Crystal record: Gd2Ti2O7 (C2/m)

The starting structure is a calculated one from the Alexandria database (agm002177475).

Method
VASP relaxed the cell in PBEsol, with PBE PAW potentials (O, Ti_sv, Gd), a 520 eV cutoff, Gaussian smearing of 0.1 eV. That geometry also served for the hybrid HSE06 (VASP). A copy was also relaxed with the machine-learned potential CHGNet 0.3.0.

Computing times, on virtual CPUs of a shared Intel Xeon server
Method | k-points | One run
PBEsol (VASP) | 6×6×6 | 5.7 min on 16 CPUs
r2SCAN (VASP) | 6×6×6 | 13 min on 12 CPUs
HSE06 (VASP) | 3×3×4 | 1.8 h on 16 CPUs
HSE06+BSE (VASP) | 4×4×5 | 54 min on 16 CPUs
CHGNet 0.3.0 | n/a | under 1 s on 1 CPU
One run is the wall time to compute the 11-atom cell from scratch, at fixed geometry with those k-points, plus any analysis of its bands, orbitals and charges, which differs between methods. The time of a method with +BSE in its name includes its semilocal bands and screening, but not the run whose gap it borrows.

PBEsol: Without U the 4f levels lie too near the Fermi level. HSE06: An open 4f shell can settle in one of several states. The spins were started parallel, and another order may lie lower.

Properties
Property | Method and value
Band gap (eV) | PBEsol gives 3.36, HSE06 gives 5.51
Formation energy (eV/atom) | PBEsol gives −3.387
Spin moment per atom (μB) | PBEsol gives 1.27, HSE06 gives 1.27
Volume per atom (Å³) | PBEsol gives 14.99, CHGNet 0.3.0 gives 15.58
Bulk modulus (GPa) | CHGNet 0.3.0 gives 104

In PBEsol the valence edge is mainly O p and Gd f; the conduction edge is mainly Gd f and Ti d.

Experiment
A sample of this composition has been made, with a cell that fits Fd-3m (Raju et al., 1999).

Stability
At 0 K, CHGNet 0.3.0 finds no imaginary vibration in a supercell of 22 atoms.

Structure
data_Gd2Ti2O7
_symmetry_space_group_name_H-M 'C2/m'
_symmetry_Int_Tables_number 12
_cell_length_a 6.831
_cell_length_b 9.43
_cell_length_c 5.218
_cell_angle_alpha 90
_cell_angle_beta 101.16
_cell_angle_gamma 90
loop_
_atom_site_label
_atom_site_fract_x
_atom_site_fract_y
_atom_site_fract_z
O1 0 0 0.5
O2 0.5787 0 0.2783
O3 0.2345 0.1615 0.2101
Ti1 0.2439 0 0.4042
Gd1 0 0.3091 0